Relaxed structures: CoNiGeSi

In CoNiGeSi, every Ni atom was replaced by Ru, Pd or Pt. Each began in the structure of CoNiGeSi, and the atoms and the lattice relaxed within its symmetry.

CoPtGeSi (P21), relaxed in PBE:
{"group": "P2_1", "cell": {"a": 4.521, "b": 4.466, "c": 5.626, "beta": 94.94}, "sites": [["Co", "2a", 0.3888, 0.1336, 0.3709], ["Ge", "2a", 0.1098, 0.845, 0.6563], ["Pt", "2a", 0.1493, 0.3684, 0.8965], ["Si", "2a", 0.3942, 0.653, 0.2231]]}

CoRuGeSi (P21), held on the lattice of CoNiGeSi, spin-polarized, relaxed in PBE:
{"group": "P2_1", "cell": {"a": 4.576, "b": 4.554, "c": 4.585, "beta": 90.51}, "sites": [["Co", "2a", 0.3963, 0.1399, 0.3611], ["Ge", "2a", 0.0982, 0.8425, 0.6523], ["Ru", "2a", 0.1249, 0.358, 0.8608], ["Si", "2a", 0.4072, 0.6596, 0.1696]]}
